Relaxed structures: TiAu

In TiAu, one Ti atom in 16 was replaced by Na or Sn. All runs used one cell of 32 atoms, in which the atoms and the lattice relaxed.

TiAu (P4/nmm), relaxed in HSE12:
{"group": "P4/nmm", "origin": 2, "cell": {"a": 3.276, "c": 6.2}, "sites": [["Au", "2c", 0.25, 0.25, 0.6384], ["Ti", "2c", 0.25, 0.25, 0.133]]}

Na substituting for Ti in TiAu (P4/nmm), 1 in 16, relaxed in r2SCAN:
{"group": "I4mm", "cell": {"a": 9.492, "c": 12.086}, "sites": [["Au", "2a", 0, 0, 0.1951], ["Au", "2a", 0, 0, 0.7008], ["Au", "4b", 0, 0.5, 0.194], ["Au", "8c", 0.2485, 0.2485, 0.1947], ["Au", "8d", 0, 0.2484, 0.5572], ["Au", "8d", 0, 0.2551, 0.0523], ["Na", "2a", 0, 0, 0.9467], ["Ti", "2a", 0, 0, 0.4446], ["Ti", "4b", 0, 0.5, 0.4422], ["Ti", "8c", 0.2468, 0.2468, 0.4446], ["Ti", "8d", 0, 0.2487, 0.3064], ["Ti", "8d", 0, 0.2562, 0.8048]]}

Na substituting for Ti in TiAu (P4/nmm), 1 in 16, relaxed in PBEsol:
{"group": "I4mm", "cell": {"a": 9.427, "c": 11.953}, "sites": [["Au", "2a", 0, 0, 0.1951], ["Au", "2a", 0, 0, 0.699], ["Au", "4b", 0, 0.5, 0.1937], ["Au", "8c", 0.2487, 0.2487, 0.1944], ["Au", "8d", 0, 0.2487, 0.5573], ["Au", "8d", 0, 0.255, 0.0533], ["Na", "2a", 0, 0, 0.9454], ["Ti", "2a", 0, 0, 0.4442], ["Ti", "4b", 0, 0.5, 0.442], ["Ti", "8c", 0.2471, 0.2471, 0.4444], ["Ti", "8d", 0, 0.2489, 0.3067], ["Ti", "8d", 0, 0.2563, 0.805]]}

Na substituting for Ti in TiAu (P4/nmm), 1 in 16, relaxed in HSE06:
{"group": "I4mm", "cell": {"a": 9.402, "c": 12.234}, "sites": [["Au", "2a", 0, 0, 0.1941], ["Au", "2a", 0, 0, 0.7004], ["Au", "4b", 0, 0.5, 0.1934], ["Au", "8c", 0.2487, 0.2487, 0.1942], ["Au", "8d", 0, 0.2483, 0.5579], ["Au", "8d", 0, 0.255, 0.0527], ["Na", "2a", 0, 0, 0.9457], ["Ti", "2a", 0, 0, 0.4435], ["Ti", "4b", 0, 0.5, 0.4409], ["Ti", "8c", 0.2461, 0.2461, 0.4438], ["Ti", "8d", 0, 0.2484, 0.3074], ["Ti", "8d", 0, 0.2568, 0.806]]}

Na substituting for Ti in TiAu (P4/nmm), 1 in 16, relaxed in HSE12:
{"group": "I4mm", "cell": {"a": 9.366, "c": 12.277}, "sites": [["Au", "2a", 0, 0, 0.1938], ["Au", "2a", 0, 0, 0.7006], ["Au", "4b", 0, 0.5, 0.1932], ["Au", "8c", 0.2488, 0.2488, 0.1939], ["Au", "8d", 0, 0.2482, 0.558], ["Au", "8d", 0, 0.2549, 0.0527], ["Na", "2a", 0, 0, 0.9457], ["Ti", "2a", 0, 0, 0.4432], ["Ti", "4b", 0, 0.5, 0.4405], ["Ti", "8c", 0.2459, 0.2459, 0.4436], ["Ti", "8d", 0, 0.2484, 0.3076], ["Ti", "8d", 0, 0.257, 0.8064]]}

Sn substituting for Ti in TiAu (P4/nmm), 1 in 16, relaxed in r2SCAN:
{"group": "I4mm", "cell": {"a": 9.422, "c": 12.238}, "sites": [["Au", "2a", 0, 0, 0.197], ["Au", "2a", 0, 0, 0.6873], ["Au", "4b", 0, 0.5, 0.1956], ["Au", "8c", 0.25, 0.25, 0.1951], ["Au", "8d", 0, 0.2508, 0.5547], ["Au", "8d", 0, 0.2575, 0.0583], ["Sn", "2a", 0, 0, 0.9383], ["Ti", "2a", 0, 0, 0.4441], ["Ti", "4b", 0, 0.5, 0.4406], ["Ti", "8c", 0.2489, 0.2489, 0.9439], ["Ti", "8d", 0, 0.2497, 0.3078], ["Ti", "8d", 0, 0.2521, 0.8055]]}

Sn substituting for Ti in TiAu (P4/nmm), 1 in 16, relaxed in PBEsol:
{"group": "I4mm", "cell": {"a": 9.365, "c": 12.093}, "sites": [["Au", "2a", 0, 0, 0.1968], ["Au", "2a", 0, 0, 0.6869], ["Au", "4b", 0, 0.5, 0.1954], ["Au", "8c", 0.25, 0.25, 0.1947], ["Au", "8d", 0, 0.2511, 0.5551], ["Au", "8d", 0, 0.2574, 0.0587], ["Sn", "2a", 0, 0, 0.9383], ["Ti", "2a", 0, 0, 0.4441], ["Ti", "4b", 0, 0.5, 0.4403], ["Ti", "8c", 0.2489, 0.2489, 0.9435], ["Ti", "8d", 0, 0.2496, 0.308], ["Ti", "8d", 0, 0.2521, 0.8056]]}

Sn substituting for Ti in TiAu (P4/nmm), 1 in 16, relaxed in HSE06:
{"group": "I4mm", "cell": {"a": 9.322, "c": 12.402}, "sites": [["Au", "2a", 0, 0, 0.1967], ["Au", "2a", 0, 0, 0.6879], ["Au", "4b", 0, 0.5, 0.195], ["Au", "8c", 0.2498, 0.2498, 0.6947], ["Au", "8d", 0, 0.251, 0.5553], ["Au", "8d", 0, 0.2562, 0.0585], ["Sn", "2a", 0, 0, 0.9365], ["Ti", "2a", 0, 0, 0.4431], ["Ti", "4b", 0, 0.5, 0.4396], ["Ti", "8c", 0.2493, 0.2493, 0.9426], ["Ti", "8d", 0, 0.2496, 0.3088], ["Ti", "8d", 0, 0.2528, 0.8067]]}

Sn substituting for Ti in TiAu (P4/nmm), 1 in 16, relaxed in HSE12:
{"group": "I4mm", "cell": {"a": 9.287, "c": 12.446}, "sites": [["Au", "2a", 0, 0, 0.1967], ["Au", "2a", 0, 0, 0.6882], ["Au", "4b", 0, 0.5, 0.1948], ["Au", "8c", 0.2497, 0.2497, 0.6946], ["Au", "8d", 0, 0.251, 0.5554], ["Au", "8d", 0, 0.2558, 0.0585], ["Sn", "2a", 0, 0, 0.9362], ["Ti", "2a", 0, 0, 0.4428], ["Ti", "4b", 0, 0.5, 0.4393], ["Ti", "8c", 0.2494, 0.2494, 0.9423], ["Ti", "8d", 0, 0.2496, 0.309], ["Ti", "8d", 0, 0.2529, 0.8071]]}
